Relaxed structures: HfNb2MoSi4

In HfNb2MoSi4 at 10 GPa, every Nb atom was replaced by Zr or W. Each began in the structure of HfNb2MoSi4, and the atoms and the lattice relaxed at 10 GPa within its symmetry.

HfZr2MoSi4 (Pmmm), at 10 GPa, relaxed in PBEsol (VASP):
{"group": "Pmmm", "cell": {"a": 3.689, "b": 4.463, "c": 7.514}, "sites": [["Hf", "1e", 0, 0.5, 0], ["Mo", "1g", 0, 0.5, 0.5], ["Si", "2q", 0, 0, 0.2539], ["Si", "2t", 0.5, 0.5, 0.2571], ["Zr", "1b", 0.5, 0, 0], ["Zr", "1d", 0.5, 0, 0.5]]}

HfW2MoSi4 (Pmmm), at 10 GPa, relaxed in PBEsol (VASP):
{"group": "Pmmm", "cell": {"a": 3.277, "b": 4.483, "c": 7.72}, "sites": [["Hf", "1e", 0, 0.5, 0], ["Mo", "1g", 0, 0.5, 0.5], ["Si", "2q", 0, 0, 0.2535], ["Si", "2t", 0.5, 0.5, 0.2607], ["W", "1b", 0.5, 0, 0], ["W", "1d", 0.5, 0, 0.5]]}
